Computed properties of Ir3SiO8 (Immm)

This crystal was derived from RuO2 (P42/mnm) by replacing 75% of the Ru by Ir in an ordered pattern, then replacing Ru by Si.

The geometry is from r2SCAN (our DFT code, 500 eV cutoff) under symmetry constraints. Values from the hybrid HSE06 (our DFT code) and the machine-learned potential MACE-MPA-0 follow a separate relaxation.

Computing times, on virtual CPUs of a shared AMD EPYC server
Method | k-points | One run
r2SCAN (our DFT code) | 7×7×7 | 69 s on 1 CPU
r2SCAN (VASP) | 7×7×7 | not given
TM (VASP) | 7×7×7 | not given
r2SCAN+rVV10 (our DFT code) | 7×7×7 | 58 s on 1 CPU
HSE06 (our DFT code) | 7×7×7 | 83 s on 6 CPUs
MACE-MPA-0 | n/a | under 1 s on 1 CPU
One run is the wall time to compute the 12-atom cell from scratch, at fixed geometry with those k-points, plus any analysis of its bands, orbitals and charges, which differs between methods.

HSE06 tends to make a metal's bands too wide and its moments too large, so a GGA is often nearer to measurement. The density of states is a broadened average over interpolated bands, and can be 20% or more from the value at the Fermi level itself.

Method | Formation energy (eV/atom) | Volume per atom (Å³) | Bulk modulus (GPa) | Density of states within 0.4 eV of E_F (states/eV per atom)
r2SCAN | −1.347 | 9.95 | n/a | 0.39
HSE06 | −1.185 | 9.83 | n/a | 0.26
MACE-MPA-0 | n/a | 10.37 | 256 | n/a

It has no band gap in r2SCAN, and the states at the Fermi level are mainly Ir d and O p. It has none in HSE06 either.

At 0 K, MACE-MPA-0 finds no imaginary vibration at the zone centre.

The crystal is orthorhombic, Immm (No. 71), with a = 6.069 Å, b = 6.258 Å, c = 6.287 Å. Its sites are O 8m (0.229, 0, 0.315), 4g (0, 0.197, 0), 4h (1/2, 0.210, 0); Ir 4e (0.247, 0, 0), 2d (0, 1/2, 0); Si 2c (0, 0, 1/2).